Relaxed structures: AlN

Films of AlN with (110) faces were cut to different thicknesses. Each has the bulk's composition, and bare surfaces. The in-plane lattice was held at the bulk's, and all atoms relaxed.

The (110) surface of AlN (F-43m), 10.8 Å film, relaxed in PBEsol (VASP):
14
Lattice="4.3775 0 0 0 3.0954 0 0 0 22.2862" pbc="T T F"
N 1.149 0 6.508
Al 2.022 1.548 6.698
Al 0.02 0 8
N 3.319 1.548 8.039
N 1.11 0 9.591
Al 2.207 1.548 9.606
Al 0.024 0 11.143
N 3.306 1.548 11.143
N 1.11 0 12.695
Al 2.207 1.548 12.68
N 3.319 1.548 14.247
Al 0.02 0 14.287
Al 2.022 1.548 15.588
N 1.149 0 15.778
